Relaxed structures: Sc3MnNi2

Films of Sc3MnNi2 with (110) faces were cut to different thicknesses. Each has the bulk's composition, and bare surfaces. The in-plane lattice was held at the bulk's, and all atoms relaxed.

Sc3MnNi2 (P4/mmm), spin-polarized, relaxed in PBEsol:
{"group": "P4/mmm", "cell": {"a": 3.119, "c": 9.491}, "sites": [["Mn", "1d", 0.5, 0.5, 0.5], ["Ni", "2h", 0.5, 0.5, 0.1605], ["Sc", "1a", 0, 0, 0], ["Sc", "2g", 0, 0, 0.3298]]}

The (110) surface of Sc3MnNi2 (P4/mmm), 4.4 Å film, spin-polarized, relaxed in r2SCAN:
12
Lattice="9.7686 0 0 0 4.528 0 0 0 15.2051" pbc="T T F"
Sc 0 2.264 6.422
Sc 3.06 2.264 6.418
Sc 6.708 2.264 6.418
Ni 1.544 0 6.822
Mn 4.884 0 6.819
Ni 8.225 0 6.822
Ni 1.544 2.264 8.383
Mn 4.884 2.264 8.386
Ni 8.225 2.264 8.383
Sc 0 0 8.783
Sc 3.06 0 8.787
Sc 6.708 0 8.787

The (110) surface of Sc3MnNi2 (P4/mmm), 4.4 Å film, spin-polarized, relaxed in PBEsol:
12
Lattice="9.491 0 0 0 4.4102 0 0 0 15.2051" pbc="T T F"
Sc 0 2.205 6.423
Sc 3.09 2.205 6.366
Sc 6.401 2.205 6.366
Ni 1.563 0 6.86
Mn 4.746 0 6.936
Ni 7.928 0 6.86
Ni 1.563 2.205 8.345
Mn 4.746 2.205 8.269
Ni 7.928 2.205 8.345
Sc 0 0 8.782
Sc 3.09 0 8.839
Sc 6.401 0 8.839

The (110) surface of Sc3MnNi2 (P4/mmm), 6.6 Å film, spin-polarized, relaxed in r2SCAN:
18
Lattice="9.7686 0 0 0 4.528 0 0 0 17.4103" pbc="T T F"
Sc 0 2.264 6.448
Sc 3.067 2.264 6.45
Sc 6.701 2.264 6.45
Mn 4.884 0 6.601
Ni 1.578 0 6.691
Ni 8.191 0 6.691
Sc 0 0 8.705
Sc 3.076 0 8.705
Sc 6.692 0 8.705
Ni 1.513 2.264 8.705
Mn 4.884 2.264 8.705
Ni 8.256 2.264 8.705
Ni 1.578 0 10.72
Ni 8.191 0 10.72
Mn 4.884 0 10.809
Sc 0 2.264 10.962
Sc 3.067 2.264 10.96
Sc 6.701 2.264 10.96

The (110) surface of Sc3MnNi2 (P4/mmm), 6.6 Å film, spin-polarized, relaxed in PBEsol:
18
Lattice="9.491 0 0 0 4.4102 0 0 0 17.4103" pbc="T T F"
Sc 0 2.205 6.43
Sc 3.07 2.205 6.469
Sc 6.421 2.205 6.469
Ni 1.528 0 6.684
Ni 7.963 0 6.684
Mn 4.746 0 6.808
Sc 0 0 8.705
Sc 3.016 0 8.705
Sc 6.475 0 8.705
Ni 1.478 2.205 8.705
Mn 4.746 2.205 8.705
Ni 8.013 2.205 8.705
Mn 4.746 0 10.602
Ni 1.528 0 10.726
Ni 7.963 0 10.726
Sc 3.07 2.205 10.941
Sc 6.421 2.205 10.941
Sc 0 2.205 10.98

The (110) surface of Sc3MnNi2 (P4/mmm), 8.8 Å film, spin-polarized, relaxed in r2SCAN:
24
Lattice="9.7686 0 0 0 4.528 0 0 0 19.6154" pbc="T T F"
Sc 0 2.264 6.424
Sc 3.043 2.264 6.397
Sc 6.726 2.264 6.397
Mn 4.884 0 6.594
Ni 1.538 0 6.731
Ni 8.23 0 6.731
Mn 4.884 2.264 8.377
Ni 1.541 2.264 8.573
Ni 8.228 2.264 8.573
Sc 0 0 8.734
Sc 3.132 0 8.722
Sc 6.637 0 8.722
Sc 0 2.264 10.881
Sc 3.132 2.264 10.893
Sc 6.637 2.264 10.893
Ni 1.541 0 11.042
Ni 8.228 0 11.042
Mn 4.884 0 11.238
Ni 1.538 2.264 12.885
Ni 8.23 2.264 12.885
Mn 4.884 2.264 13.021
Sc 0 0 13.192
Sc 3.043 0 13.218
Sc 6.726 0 13.218

The (110) surface of Sc3MnNi2 (P4/mmm), 8.8 Å film, spin-polarized, relaxed in PBEsol:
24
Lattice="9.491 0 0 0 4.4102 0 0 0 19.6154" pbc="T T F"
Sc 0 2.205 6.418
Sc 3.054 2.205 6.402
Sc 6.437 2.205 6.402
Ni 1.544 0 6.76
Mn 4.746 0 6.78
Ni 7.947 0 6.76
Mn 4.746 2.205 8.386
Ni 1.523 2.205 8.554
Ni 7.968 2.205 8.554
Sc 0 0 8.746
Sc 3.124 0 8.767
Sc 6.367 0 8.767
Sc 3.124 2.205 10.849
Sc 6.367 2.205 10.849
Sc 0 2.205 10.87
Ni 1.523 0 11.062
Ni 7.968 0 11.062
Mn 4.746 0 11.23
Mn 4.746 2.205 12.835
Ni 1.544 2.205 12.855
Ni 7.947 2.205 12.855
Sc 0 0 13.198
Sc 3.054 0 13.213
Sc 6.437 0 13.213
